Relaxed structures: Pd4Co2Si3

Films of Pd4Co2Si3 with (010) faces were cut to different thicknesses. Each has the bulk's composition, and bare surfaces. Indices refer to the conventional cell of the ordered crystal (Amm2). On the hexagonal axes of the simpler crystal in which Co and Pd aren't told apart, (010) is of the type {10-10}. The in-plane lattice was held at the bulk's, and all atoms relaxed.

The (010) surface of Pd4Co2Si3 (Amm2), 5.2 Å film, spin-polarized, relaxed in PBEsol:
9
Lattice="6.2416 0 0 0 3.5827 0 0 0 17.2585" pbc="T T F"
Pd 4.663 1.791 6.62
Si 0.011 0 6.854
Co 2.181 0 7.406
Pd 4.576 0 8.629
Pd 0.571 1.791 8.629
Si 2.987 1.791 8.629
Co 2.181 0 9.852
Si 0.011 0 10.404
Pd 4.663 1.791 10.638

The (010) surface of Pd4Co2Si3 (Amm2), 10.3 Å film, spin-polarized, relaxed in PBEsol:
18
Lattice="6.2416 0 0 0 3.5827 0 0 0 22.4158" pbc="T T F"
Pd 4.677 1.791 6.633
Si 0.064 0 6.865
Co 2.27 0 7.357
Pd 0.623 1.791 8.604
Si 3.023 1.791 8.565
Pd 4.682 0 8.679
Co 2.242 0 9.89
Si 0.018 0 10.432
Pd 4.247 1.791 10.767
Pd 1.126 1.791 11.649
Si 3.139 0 11.983
Co 5.363 0 12.525
Pd 1.561 0 13.736
Pd 3.743 1.791 13.811
Si 6.144 1.791 13.851
Co 5.391 0 15.059
Si 3.185 0 15.551
Pd 1.556 1.791 15.783

The (010) surface of Pd4Co2Si3 (Amm2), 15.5 Å film, spin-polarized, relaxed in PBEsol:
27
Lattice="6.2416 0 0 0 3.5827 0 0 0 27.5731" pbc="T T F"
Pd 4.692 1.791 6.636
Si 0.081 0 6.865
Co 2.289 0 7.36
Pd 0.642 1.791 8.593
Si 3.04 1.791 8.566
Pd 4.7 0 8.684
Co 2.262 0 9.893
Si 0.051 0 10.418
Pd 4.258 1.791 10.769
Pd 1.171 1.791 11.656
Si 3.151 0 11.999
Co 5.401 0 12.487
Pd 1.583 0 13.787
Pd 3.729 1.791 13.787
Si 6.111 1.791 13.787
Co 5.401 0 15.086
Si 3.151 0 15.574
Pd 1.171 1.791 15.917
Pd 4.258 1.791 16.804
Si 0.051 0 17.155
Co 2.262 0 17.68
Pd 4.7 0 18.889
Pd 0.642 1.791 18.981
Si 3.04 1.791 19.007
Co 2.289 0 20.213
Si 0.081 0 20.708
Pd 4.692 1.791 20.937

The (010) surface of Pd4Co2Si3 (Amm2), 20.6 Å film, spin-polarized, relaxed in PBEsol:
36
Lattice="6.2416 0 0 0 3.5827 0 0 0 32.7304" pbc="T T F"
Pd 4.701 1.791 6.635
Si 0.089 0 6.865
Co 2.297 0 7.36
Pd 0.651 1.791 8.593
Si 3.05 1.791 8.566
Pd 4.709 0 8.684
Co 2.269 0 9.894
Si 0.058 0 10.419
Pd 4.269 1.791 10.768
Pd 1.178 1.791 11.659
Si 3.159 0 11.995
Co 5.41 0 12.491
Pd 1.593 0 13.79
Pd 3.739 1.791 13.771
Si 6.121 1.791 13.788
Co 5.409 0 15.09
Si 3.174 0 15.56
Pd 1.173 1.791 15.917
Pd 4.294 1.791 16.813
Si 0.054 0 17.17
Co 2.289 0 17.64
Pd 4.714 0 18.94
Si 3 1.791 18.942
Pd 0.618 1.791 18.96
Co 2.29 0 20.239
Si 0.039 0 20.735
Pd 4.299 1.791 21.072
Pd 1.148 1.791 21.962
Si 3.179 0 22.311
Co 5.39 0 22.837
Pd 1.588 0 24.047
Pd 3.772 1.791 24.137
Si 6.17 1.791 24.164
Co 5.418 0 25.37
Si 3.21 0 25.865
Pd 1.581 1.791 26.095
